Relaxed structures: ScNiSb

In ScNiSb, every Ni atom was replaced by Pd or Pt. Each began in the structure of ScNiSb, and the atoms and the lattice relaxed within its symmetry.

ScPdSb (F-43m), relaxed in rSCAN (GPAW):
{"group": "F-43m", "cell": {"a": 6.342}, "sites": [["Pd", "4d", 0.25, 0.25, 0.75], ["Sb", "4a", 0, 0, 0], ["Sc", "4b", 0, 0, 0.5]]}

ScPtSb (F-43m), relaxed in rSCAN (GPAW):
{"group": "F-43m", "cell": {"a": 6.353}, "sites": [["Pt", "4d", 0.25, 0.25, 0.75], ["Sb", "4a", 0, 0, 0], ["Sc", "4b", 0, 0, 0.5]]}

ScPdSb (F-43m), held on the lattice of ScNiSb, relaxed in rSCAN (GPAW):
{"group": "F-43m", "cell": {"a": 6.071}, "sites": [["Pd", "4d", 0.25, 0.25, 0.75], ["Sb", "4a", 0, 0, 0], ["Sc", "4b", 0, 0, 0.5]]}
